Relaxed structures: Zn4SnSiO8

Shear strain was applied to Zn4SnSiO8 between [110] and [001]. The strain is the decrease of the right angle between them, in hundredths of a radian. Only the atoms relaxed in the strained cells.

Zn4SnSiO8 (F-43m), +1.2% shear strain between [110] and [001], relaxed in r2SCAN:
{"group": "Cm", "cell": {"a": 10.243, "b": 5.947, "c": 5.948, "beta": 124.81}, "sites": [["O", "2a", 0.3642, 0, 0.0935], ["O", "2a", 0.3662, 0, 0.6345], ["O", "2a", 0.3664, 0.5, 0.6], ["O", "2a", 0.3668, 0.5, 0.134], ["O", "4b", 0.1334, 0.2669, 0.1342], ["O", "4b", 0.1348, 0.2305, 0.6355], ["Si", "2a", 0.25, 0, 0.7499], ["Sn", "2a", 0, 0, 0.9982], ["Zn", "2a", 0.1242, 0.5, 0.3756], ["Zn", "2a", 0.1248, 0.5, 0.8742], ["Zn", "4b", 0.3755, 0.249, 0.3753]]}

Zn4SnSiO8 (F-43m), +1.2% shear strain between [110] and [001], relaxed in PBEsol:
{"group": "Cm", "cell": {"a": 10.242, "b": 5.947, "c": 5.947, "beta": 124.81}, "sites": [["O", "2a", 0.3648, 0, 0.0952], ["O", "2a", 0.3659, 0.5, 0.5985], ["O", "2a", 0.3663, 0.5, 0.1345], ["O", "2a", 0.3668, 0, 0.634], ["O", "4b", 0.1339, 0.2678, 0.1347], ["O", "4b", 0.1342, 0.2316, 0.635], ["Si", "2a", 0.25, 0, 0.7499], ["Sn", "2a", 0, 0, 0.9981], ["Zn", "2a", 0.1239, 0.5, 0.376], ["Zn", "2a", 0.1245, 0.5, 0.8734], ["Zn", "4b", 0.3758, 0.2484, 0.3756]]}

Zn4SnSiO8 (F-43m), +2.4% shear strain between [110] and [001], relaxed in r2SCAN:
{"group": "Cm", "cell": {"a": 10.185, "b": 5.947, "c": 5.948, "beta": 124.35}, "sites": [["O", "2a", 0.3632, 0, 0.0913], ["O", "2a", 0.3663, 0.5, 0.6003], ["O", "2a", 0.367, 0.5, 0.1346], ["O", "2a", 0.3671, 0, 0.6342], ["O", "4b", 0.1334, 0.2669, 0.135], ["O", "4b", 0.1347, 0.2305, 0.6362], ["Si", "2a", 0.25, 0, 0.7497], ["Sn", "2a", 0.0001, 0, 0.9964], ["Zn", "2a", 0.124, 0.5, 0.3759], ["Zn", "2a", 0.1252, 0.5, 0.875], ["Zn", "4b", 0.3755, 0.249, 0.3751]]}

Zn4SnSiO8 (F-43m), +2.4% shear strain between [110] and [001], relaxed in PBEsol:
{"group": "Cm", "cell": {"a": 10.184, "b": 5.947, "c": 5.947, "beta": 124.35}, "sites": [["O", "2a", 0.3637, 0, 0.093], ["O", "2a", 0.3657, 0.5, 0.5988], ["O", "2a", 0.3666, 0.5, 0.135], ["O", "2a", 0.3677, 0, 0.6337], ["O", "4b", 0.1339, 0.2679, 0.1355], ["O", "4b", 0.1342, 0.2316, 0.6357], ["Si", "2a", 0.25, 0, 0.7498], ["Sn", "2a", 0.0002, 0, 0.9962], ["Zn", "2a", 0.1236, 0.5, 0.3762], ["Zn", "2a", 0.1249, 0.5, 0.8742], ["Zn", "4b", 0.3758, 0.2484, 0.3753]]}

Zn4SnSiO8 (F-43m), +3.6% shear strain between [110] and [001], relaxed in r2SCAN:
{"group": "Cm", "cell": {"a": 10.127, "b": 5.947, "c": 5.948, "beta": 123.88}, "sites": [["O", "2a", 0.3621, 0, 0.0891], ["O", "2a", 0.3661, 0.5, 0.6007], ["O", "2a", 0.3672, 0.5, 0.1352], ["O", "2a", 0.368, 0, 0.6338], ["O", "4b", 0.1334, 0.267, 0.1358], ["O", "4b", 0.1347, 0.2305, 0.6369], ["Si", "2a", 0.2499, 0, 0.7496], ["Sn", "2a", 0.0003, 0, 0.9947], ["Zn", "2a", 0.1238, 0.5, 0.3762], ["Zn", "2a", 0.1255, 0.5, 0.8757], ["Zn", "4b", 0.3755, 0.2491, 0.3749]]}

Zn4SnSiO8 (F-43m), +3.6% shear strain between [110] and [001], relaxed in PBEsol:
{"group": "Cm", "cell": {"a": 10.126, "b": 5.947, "c": 5.948, "beta": 123.88}, "sites": [["O", "2a", 0.3626, 0, 0.0907], ["O", "2a", 0.3656, 0.5, 0.5991], ["O", "2a", 0.3668, 0.5, 0.1356], ["O", "2a", 0.3686, 0, 0.6333], ["O", "4b", 0.1338, 0.2679, 0.1363], ["O", "4b", 0.1341, 0.2316, 0.6365], ["Si", "2a", 0.2499, 0, 0.7496], ["Sn", "2a", 0.0004, 0, 0.9945], ["Zn", "2a", 0.1233, 0.5, 0.3765], ["Zn", "2a", 0.1253, 0.5, 0.875], ["Zn", "4b", 0.3758, 0.2485, 0.3751]]}
